Relaxed structures: Ba2ZrO4

In Ba2ZrO4, one Zr atom in 5 was replaced by Ti, In or W. All runs used one cell of 35 atoms, in which the atoms and the lattice relaxed.

Ba2ZrO4 (I4/mmm), relaxed in HSEsol:
{"group": "I4/mmm", "cell": {"a": 4.153, "c": 13.301}, "sites": [["Ba", "4e", 0, 0, 0.3527], ["O", "4c", 0, 0.5, 0], ["O", "4e", 0, 0, 0.1575], ["Zr", "2a", 0, 0, 0]]}

Ti substituting for Zr in Ba2ZrO4 (I4/mmm), 1 in 5, relaxed in r2SCAN:
{"group": "I4/m", "cell": {"a": 9.293, "c": 13.455}, "sites": [["Ba", "4e", 0, 0, 0.3519], ["Ba", "16i", 0.0981, 0.296, 0.1465], ["O", "4c", 0, 0.5, 0], ["O", "4e", 0, 0, 0.1485], ["O", "8h", 0.0969, 0.8079, 0], ["O", "8h", 0.0979, 0.7991, 0.5], ["O", "16i", 0.1045, 0.2983, 0.3429], ["Ti", "2a", 0, 0, 0], ["Zr", "8h", 0.1034, 0.3006, 0.5]]}

Ti substituting for Zr in Ba2ZrO4 (I4/mmm), 1 in 5, relaxed in PBEsol:
{"group": "I4/m", "cell": {"a": 9.238, "c": 13.305}, "sites": [["Ba", "4e", 0, 0, 0.3522], ["Ba", "16i", 0.0983, 0.2958, 0.1462], ["O", "4c", 0, 0.5, 0], ["O", "4e", 0, 0, 0.1498], ["O", "8h", 0.0969, 0.808, 0], ["O", "8h", 0.0977, 0.7991, 0.5], ["O", "16i", 0.1052, 0.2981, 0.3418], ["Ti", "2a", 0, 0, 0], ["Zr", "8h", 0.1036, 0.3007, 0.5]]}

Ti substituting for Zr in Ba2ZrO4 (I4/mmm), 1 in 5, relaxed in r2SCAN+D3(BJ):
{"group": "I4/m", "cell": {"a": 9.264, "c": 13.408}, "sites": [["Ba", "4e", 0, 0, 0.3515], ["Ba", "16i", 0.0981, 0.2962, 0.1467], ["O", "4c", 0, 0.5, 0], ["O", "4e", 0, 0, 0.149], ["O", "8h", 0.0969, 0.808, 0], ["O", "8h", 0.0978, 0.7991, 0.5], ["O", "16i", 0.1044, 0.2984, 0.3425], ["Ti", "2a", 0, 0, 0], ["Zr", "8h", 0.1035, 0.3006, 0.5]]}

Ti substituting for Zr in Ba2ZrO4 (I4/mmm), 1 in 5, relaxed in HSE06:
{"group": "I4/m", "cell": {"a": 9.271, "c": 13.404}, "sites": [["Ba", "4e", 0, 0, 0.3522], ["Ba", "16i", 0.0982, 0.2956, 0.1464], ["O", "4c", 0, 0.5, 0], ["O", "4e", 0, 0, 0.1479], ["O", "8h", 0.0968, 0.8079, 0], ["O", "8h", 0.0978, 0.7991, 0.5], ["O", "16i", 0.1049, 0.2981, 0.3432], ["Ti", "2a", 0, 0, 0], ["Zr", "8h", 0.1033, 0.3007, 0.5]]}

Ti substituting for Zr in Ba2ZrO4 (I4/mmm), 1 in 5, relaxed in HSEsol:
{"group": "I4/m", "cell": {"a": 9.194, "c": 13.281}, "sites": [["Ba", "4e", 0, 0, 0.352], ["Ba", "16i", 0.0982, 0.2959, 0.1464], ["O", "4c", 0, 0.5, 0], ["O", "4e", 0, 0, 0.1485], ["O", "8h", 0.0968, 0.8082, 0], ["O", "8h", 0.0977, 0.7991, 0.5], ["O", "16i", 0.105, 0.2982, 0.3426], ["Ti", "2a", 0, 0, 0], ["Zr", "8h", 0.1036, 0.3007, 0.5]]}

In substituting for Zr in Ba2ZrO4 (I4/mmm), 1 in 5, spin-polarized, relaxed in r2SCAN:
{"group": "I4/m", "cell": {"a": 9.403, "c": 13.435}, "sites": [["Ba", "4e", 0, 0, 0.3533], ["Ba", "16i", 0.0986, 0.2965, 0.1461], ["In", "2a", 0, 0, 0], ["O", "4c", 0, 0.5, 0], ["O", "4e", 0, 0, 0.1631], ["O", "8h", 0.1001, 0.8006, 0.5], ["O", "8h", 0.1021, 0.7958, 0], ["O", "16i", 0.098, 0.2985, 0.3423], ["Zr", "8h", 0.0997, 0.3004, 0.5]]}

In substituting for Zr in Ba2ZrO4 (I4/mmm), 1 in 5, spin-polarized, relaxed in PBEsol:
{"group": "I4/m", "cell": {"a": 9.356, "c": 13.272}, "sites": [["Ba", "4e", 0, 0, 0.3536], ["Ba", "16i", 0.0982, 0.296, 0.1458], ["In", "2a", 0, 0, 0], ["O", "4c", 0, 0.5, 0], ["O", "4e", 0, 0, 0.1647], ["O", "8h", 0.1005, 0.8006, 0.5], ["O", "8h", 0.1024, 0.7951, 0], ["O", "16i", 0.0974, 0.2988, 0.3411], ["Zr", "8h", 0.0993, 0.3003, 0.5]]}

In substituting for Zr in Ba2ZrO4 (I4/mmm), 1 in 5, spin-polarized, relaxed in r2SCAN+D3(BJ):
{"group": "I4/m", "cell": {"a": 9.373, "c": 13.389}, "sites": [["Ba", "4e", 0, 0, 0.3532], ["Ba", "16i", 0.0987, 0.2968, 0.1463], ["In", "2a", 0, 0, 0], ["O", "4c", 0, 0.5, 0], ["O", "4e", 0, 0, 0.1633], ["O", "8h", 0.1, 0.8007, 0.5], ["O", "8h", 0.1021, 0.7961, 0], ["O", "16i", 0.098, 0.2987, 0.342], ["Zr", "8h", 0.0998, 0.3004, 0.5]]}

In substituting for Zr in Ba2ZrO4 (I4/mmm), 1 in 5, spin-polarized, relaxed in HSE06:
{"group": "I4/m", "cell": {"a": 9.372, "c": 13.394}, "sites": [["Ba", "4e", 0, 0, 0.3547], ["Ba", "16i", 0.1002, 0.3006, 0.1464], ["In", "2a", 0, 0, 0], ["O", "4c", 0, 0.5, 0], ["O", "4e", 0, 0, 0.1624], ["O", "8h", 0.099, 0.8014, 0.5], ["O", "8h", 0.1022, 0.7978, 0], ["O", "16i", 0.0977, 0.2989, 0.3425], ["Zr", "8h", 0.1007, 0.3001, 0.5]]}

In substituting for Zr in Ba2ZrO4 (I4/mmm), 1 in 5, spin-polarized, relaxed in HSEsol:
{"group": "I4/m", "cell": {"a": 9.293, "c": 13.269}, "sites": [["Ba", "4e", 0, 0, 0.3543], ["Ba", "16i", 0.1, 0.3004, 0.1463], ["In", "2a", 0, 0, 0], ["O", "4c", 0, 0.5, 0], ["O", "4e", 0, 0, 0.1623], ["O", "8h", 0.0989, 0.8014, 0.5], ["O", "8h", 0.1021, 0.7982, 0], ["O", "16i", 0.0976, 0.2988, 0.342], ["Zr", "8h", 0.1007, 0.3001, 0.5]]}

W substituting for Zr in Ba2ZrO4 (I4/mmm), 1 in 5, spin-polarized, relaxed in r2SCAN (doubtful: the run may have ended in a false, metastable or unconverged electronic or spin state):
{"group": "I4/m", "cell": {"a": 9.333, "c": 13.435}, "sites": [["Ba", "4e", 0, 0, 0.3523], ["Ba", "16i", 0.0995, 0.2992, 0.1465], ["O", "4c", 0, 0.5, 0], ["O", "4e", 0, 0, 0.1499], ["O", "8h", 0.0979, 0.7997, 0.5], ["O", "8h", 0.0987, 0.8046, 0], ["O", "16i", 0.1021, 0.2988, 0.3424], ["W", "2a", 0, 0, 0], ["Zr", "8h", 0.1026, 0.3003, 0.5]]}

W substituting for Zr in Ba2ZrO4 (I4/mmm), 1 in 5, spin-polarized, relaxed in PBEsol:
{"group": "I4/m", "cell": {"a": 9.277, "c": 13.276}, "sites": [["Ba", "4e", 0, 0, 0.353], ["Ba", "16i", 0.1001, 0.3002, 0.146], ["O", "4c", 0, 0.5, 0], ["O", "4e", 0, 0, 0.1499], ["O", "8h", 0.0974, 0.7996, 0.5], ["O", "8h", 0.0982, 0.806, 0], ["O", "16i", 0.1028, 0.2989, 0.3412], ["W", "2a", 0, 0, 0], ["Zr", "8h", 0.1031, 0.3004, 0.5]]}

W substituting for Zr in Ba2ZrO4 (I4/mmm), 1 in 5, spin-polarized, relaxed in r2SCAN+D3(BJ) (doubtful: the run may have ended in a false, metastable or unconverged electronic or spin state):
{"group": "I4/m", "cell": {"a": 9.305, "c": 13.389}, "sites": [["Ba", "4e", 0, 0, 0.352], ["Ba", "16i", 0.0995, 0.2993, 0.1467], ["O", "4c", 0, 0.5, 0], ["O", "4e", 0, 0, 0.1504], ["O", "8h", 0.0979, 0.7997, 0.5], ["O", "8h", 0.0988, 0.8046, 0], ["O", "16i", 0.1021, 0.2988, 0.342], ["W", "2a", 0, 0, 0], ["Zr", "8h", 0.1027, 0.3003, 0.5]]}
